Relaxed structures: VCoSi

The amount of Ni in strained VCoSi was varied, by putting it in place of one Co atom in cells of 24 and 12 atoms. In each cell the atoms and the lattice normal to the strained plane relaxed.

VCoSi (I-4m2), under -1% of biaxial strain in the (001) plane (on the ordered crystal's own axes), relaxed in PBE (Quantum ESPRESSO):
{"group": "I-4m2", "cell": {"a": 3.753, "c": 5.506}, "sites": [["Co", "2a", 0, 0, 0], ["Si", "2d", 0, 0.5, 0.75], ["V", "2c", 0, 0.5, 0.25]]}

VCoSi (I-4m2), under -1% of biaxial strain in the (001) plane (on the ordered crystal's own axes), relaxed in vdW-DF-cx (SIESTA):
{"group": "I-4m2", "cell": {"a": 3.753, "c": 5.452}, "sites": [["Co", "2a", 0, 0, 0], ["Si", "2d", 0, 0.5, 0.75], ["V", "2c", 0, 0.5, 0.25]]}

Ni substituting for Co in VCoSi (I-4m2), under -1% of biaxial strain in the (001) plane (on the ordered crystal's own axes), 12.5% Ni, relaxed in PBEsol (VASP):
{"group": "I-4m2", "cell": {"a": 7.507, "c": 10.835}, "sites": [["Co", "2b", 0, 0, 0.5], ["Co", "4f", 0, 0.5, 0.5007], ["Co", "8h", 0.2493, 0.2507, 0.75], ["Ni", "2a", 0, 0, 0], ["Si", "8i", 0, 0.2488, 0.6244], ["Si", "8i", 0, 0.2509, 0.1255], ["V", "8i", 0, 0.2498, 0.3752], ["V", "8i", 0, 0.2532, 0.8733]]}

Ni substituting for Co in VCoSi (I-4m2), under -1% of biaxial strain in the (001) plane (on the ordered crystal's own axes), 12.5% Ni, relaxed in vdW-DF-cx (SIESTA):
{"group": "I-4m2", "cell": {"a": 7.507, "c": 10.928}, "sites": [["Co", "2b", 0, 0, 0.5], ["Co", "4f", 0, 0.5, 0.5007], ["Co", "8h", 0.2493, 0.2507, 0.75], ["Ni", "2a", 0, 0, 0], ["Si", "8i", 0, 0.2489, 0.6244], ["Si", "8i", 0, 0.2509, 0.1256], ["V", "8i", 0, 0.2498, 0.3752], ["V", "8i", 0, 0.253, 0.8733]]}

Ni substituting for Co in VCoSi (I-4m2), under -1% of biaxial strain in the (001) plane (on the ordered crystal's own axes), 25% Ni, relaxed in PBEsol (VASP):
{"group": "I-42m", "cell": {"a": 5.308, "c": 10.858}, "sites": [["Co", "2b", 0, 0, 0.5], ["Co", "4d", 0, 0.5, 0.25], ["Ni", "2a", 0, 0, 0], ["Si", "8i", 0.2493, 0.2493, 0.1249], ["V", "8i", 0.2466, 0.2466, 0.3733]]}

Ni substituting for Co in VCoSi (I-4m2), under -1% of biaxial strain in the (001) plane (on the ordered crystal's own axes), 25% Ni, relaxed in PBE (Quantum ESPRESSO):
{"group": "I-42m", "cell": {"a": 5.308, "c": 11.07}, "sites": [["Co", "2b", 0, 0, 0.5], ["Co", "4d", 0, 0.5, 0.25], ["Ni", "2a", 0, 0, 0], ["Si", "8i", 0.2494, 0.2494, 0.125], ["V", "8i", 0.2467, 0.2467, 0.3733]]}

Ni substituting for Co in VCoSi (I-4m2), under -1% of biaxial strain in the (001) plane (on the ordered crystal's own axes), 25% Ni, relaxed in vdW-DF-cx (SIESTA):
{"group": "I-42m", "cell": {"a": 5.308, "c": 10.95}, "sites": [["Co", "2b", 0, 0, 0.5], ["Co", "4d", 0, 0.5, 0.25], ["Ni", "2a", 0, 0, 0], ["Si", "8i", 0.2493, 0.2493, 0.1249], ["V", "8i", 0.2469, 0.2469, 0.3734]]}
